Computed properties of HfZrBSi (P4/mmm)

HfZrBSi was derived from HfZrCSi (P4/mmm; itself made from HfZrC2 by substitution) by replacing C by B.

How was it computed?
PBEsol: plane-wave DFT, gave the structure
MACE-MPA-0: machine-learned potential, relaxed for itself

Computing times, on virtual CPUs of a shared Intel Xeon (Granite Rapids) server
Method | k-points | One run
PBEsol | 10×10×7 | 22 s on 1 CPU
r2SCAN | 10×10×7 | 45 s on 1 CPU
MACE-MPA-0 | n/a | under 1 s on 1 CPU
One run is the wall time to compute the 4-atom cell from scratch, at fixed geometry with those k-points, plus any analysis of its bands, orbitals and charges, which differs between methods.

The plasma energy is the unscreened one, from the bands' slopes on the Fermi surface, which was sampled on a fine grid of its own, and not on the k-mesh. It is not the plasmon's energy, which is shifted by transitions between bands. Among metals that have been measured, Drude fits to optical data mostly come within 10% of such values for simple and noble metals. They are up to about 40% lower for transition metals and their compounds, and lower still for strongly correlated ones. The mean over directions is a root mean square. Spin-orbit coupling can matter with Hf: in tests on metals with 5d elements, it lowered the plasma energy by 5% typically and 17% at most. The resistivity is only the part that phonons cause in a perfect, ordered crystal, by the Boltzmann equation with harmonic phonons and no thermal expansion. In tests, half of 39 compounds measured 1.2 to 2 times PBEsol's, in part from their defects. A third measured more, carbides often several times as much, and a few somewhat less. Spin-orbit coupling is left out, and can matter with Hf: in tests with Ta, W, Re, Ir and Pt, leaving it out put the resistivity 4 to 36% low. The mean over directions is the inverse of the mean conductivity, and is near a polycrystal's value.

Where are the atoms?
data_HfZrBSi
_symmetry_space_group_name_H-M 'P4/mmm'
_symmetry_Int_Tables_number 123
_cell_length_a 3.595
_cell_length_b 3.595
_cell_length_c 5.092
_cell_angle_alpha 90
_cell_angle_beta 90
_cell_angle_gamma 90
loop_
_atom_site_label
_atom_site_fract_x
_atom_site_fract_y
_atom_site_fract_z
B1 0 0 0.5
Si1 0.5 0.5 0
Zr1 0.5 0.5 0.5
Hf1 0 0 0

What does the calculation predict?
Property | Method and value
Formation energy (eV/atom) | PBEsol gives −0.413, MACE-MPA-0 gives −0.370
Volume per atom (Å³) | PBEsol gives 16.45, MACE-MPA-0 gives 16.86
Resistivity from phonons at 300 K (mean over directions), in μΩ cm | PBEsol gives 11.5
Drude plasma energy (mean over directions), in eV | PBEsol gives 5.45

It has no band gap in PBEsol.

What is known of its stability?
At 0 K, PBEsol finds no imaginary vibration in a supercell of 72 atoms, though MACE-MPA-0 finds it unstable, with imaginary vibration in a supercell of 32 atoms (down to 32i cm⁻¹).